Relaxed structures: LiNbO2

In LiNbO2, one Li atom in 8 was replaced by Sb or Au. All runs used one cell of 32 atoms, in which the atoms and the lattice relaxed.

Sb substituting for Li in LiNbO2 (P63/mmc), 1 in 8, spin-polarized, relaxed in HSE06:
{"group": "P-3m1", "cell": {"a": 5.811, "c": 11.333}, "sites": [["Li", "1b", 0, 0, 0.5], ["Li", "3e", 0, 0.5, 0], ["Li", "3f", 0, 0.5, 0.5], ["Nb", "2d", "1/3", "2/3", 0.728], ["Nb", "6i", 0.1676, 0.3352, 0.27], ["O", "2d", "1/3", "2/3", 0.1499], ["O", "2d", "1/3", "2/3", 0.3851], ["O", "6i", 0.1666, 0.3331, 0.6138], ["O", "6i", 0.1696, 0.3392, 0.8426], ["Sb", "1a", 0, 0, 0]]}

Sb substituting for Li in LiNbO2 (P63/mmc), 1 in 8, spin-polarized, relaxed in PBEsol:
{"group": "P-3m1", "cell": {"a": 5.814, "c": 11.294}, "sites": [["Li", "1b", 0, 0, 0.5], ["Li", "3e", 0, 0.5, 0], ["Li", "3f", 0, 0.5, 0.5], ["Nb", "2d", "1/3", "2/3", 0.7283], ["Nb", "6i", 0.1676, 0.3353, 0.2698], ["O", "2d", "1/3", "2/3", 0.1494], ["O", "2d", "1/3", "2/3", 0.3859], ["O", "6i", 0.1664, 0.3328, 0.6133], ["O", "6i", 0.1697, 0.3395, 0.8438], ["Sb", "1a", 0, 0, 0]]}

Sb substituting for Li in LiNbO2 (P63/mmc), 1 in 8, spin-polarized, relaxed in r2SCAN:
{"group": "P-3m1", "cell": {"a": 5.838, "c": 11.368}, "sites": [["Li", "1b", 0, 0, 0.5], ["Li", "3e", 0, 0.5, 0], ["Li", "3f", 0, 0.5, 0.5], ["Nb", "2d", "1/3", "2/3", 0.7277], ["Nb", "6i", 0.1677, 0.3354, 0.2703], ["O", "2d", "1/3", "2/3", 0.1493], ["O", "2d", "1/3", "2/3", 0.3862], ["O", "6i", 0.1666, 0.3331, 0.6128], ["O", "6i", 0.1696, 0.3392, 0.8429], ["Sb", "1a", 0, 0, 0]]}

Au substituting for Li in LiNbO2 (P63/mmc), 1 in 8, relaxed in HSE06:
{"group": "P-3m1", "cell": {"a": 5.821, "c": 10.889}, "sites": [["Au", "1a", 0, 0, 0], ["Li", "1b", 0, 0, 0.5], ["Li", "3e", 0, 0.5, 0], ["Li", "3f", 0, 0.5, 0.5], ["Nb", "2d", "1/3", "2/3", 0.7353], ["Nb", "6i", 0.1676, 0.3351, 0.2602], ["O", "2d", "1/3", "2/3", 0.1357], ["O", "2d", "1/3", "2/3", 0.3802], ["O", "6i", 0.1658, 0.3316, 0.6184], ["O", "6i", 0.1747, 0.3495, 0.8559]]}

Au substituting for Li in LiNbO2 (P63/mmc), 1 in 8, relaxed in PBEsol:
{"group": "P-3m1", "cell": {"a": 5.824, "c": 10.849}, "sites": [["Au", "1a", 0, 0, 0], ["Li", "1b", 0, 0, 0.5], ["Li", "3e", 0, 0.5, 0], ["Li", "3f", 0, 0.5, 0.5], ["Nb", "2d", "1/3", "2/3", 0.7352], ["Nb", "6i", 0.1675, 0.3349, 0.2599], ["O", "2d", "1/3", "2/3", 0.135], ["O", "2d", "1/3", "2/3", 0.3808], ["O", "6i", 0.1654, 0.3309, 0.6178], ["O", "6i", 0.1749, 0.3498, 0.8569]]}

Au substituting for Li in LiNbO2 (P63/mmc), 1 in 8, relaxed in r2SCAN:
{"group": "P-3m1", "cell": {"a": 5.848, "c": 10.907}, "sites": [["Au", "1a", 0, 0, 0], ["Li", "1b", 0, 0, 0.5], ["Li", "3e", 0, 0.5, 0], ["Li", "3f", 0, 0.5, 0.5], ["Nb", "2d", "1/3", "2/3", 0.7352], ["Nb", "6i", 0.1676, 0.3351, 0.2602], ["O", "2d", "1/3", "2/3", 0.1348], ["O", "2d", "1/3", "2/3", 0.3812], ["O", "6i", 0.1657, 0.3315, 0.6175], ["O", "6i", 0.1749, 0.3498, 0.8567]]}
